Monoclinic Hf2TaW2C5 from first principles

This crystal was built from Hf2TaNb2C5 (C2/m; itself made from HfC by substitution) by replacing Nb by W.

How was it computed?
Structure relaxed by r2SCAN in the program VASP. Relaxed separately: PBEsol (VASP) and the machine-learned potential PET-OMat-S.

Computing times, on virtual CPUs of a shared Intel Xeon server
Method | k-points | One run
r2SCAN (VASP) | 9×9×9 | 3.5 min on 8 CPUs
PBEsol (VASP) | 9×9×9 | 2.1 min on 6 CPUs
r2SCAN+rVV10 (VASP) | 9×9×9 | 4.3 min on 6 CPUs
PET-OMat-S | n/a | under 1 s on 1 CPU
One run is the wall time to compute the 10-atom cell from scratch, at fixed geometry with those k-points, plus any analysis of its bands, orbitals and charges, which differs between methods.

The formation energy's elemental references include diamond-cubic C. The density of states is a broadened average over interpolated bands, and can be 20% or more from the value at the Fermi level itself.

Where are the atoms?
The crystal is monoclinic (C2/m). Its primitive cell in extended XYZ format, in Å:
10
Lattice="0 -3.1565 0 -5.268 1.5783 0.0164 -1.4142 1.5783 -6.7851" pbc="T T T"
C 0 0 0
C -4.256 1.578 -5.405
C -1.953 0 -4.106
C -4.729 0 -2.663
C -2.426 -1.578 -1.364
W -3.716 0 -0.628
W -2.967 0 -6.141
Hf -5.746 0 -4.777
Hf -0.936 0 -1.991
Ta -3.341 1.578 -3.384

What does the calculation predict?
Formation energy (eV/atom): r2SCAN gives −0.582, PBEsol gives −0.531, PET-OMat-S gives −0.485
Volume per atom (Å³): r2SCAN gives 11.29, PBEsol gives 11.09, PET-OMat-S gives 11.40
Bulk modulus (GPa): PET-OMat-S gives 282
Density of states within 0.4 eV of E_F (states/eV per atom): r2SCAN gives 0.26, PBEsol gives 0.29

It has no band gap in r2SCAN.

What is known of its stability?
At 0 K, PET-OMat-S finds no imaginary vibration in a supercell of 80 atoms.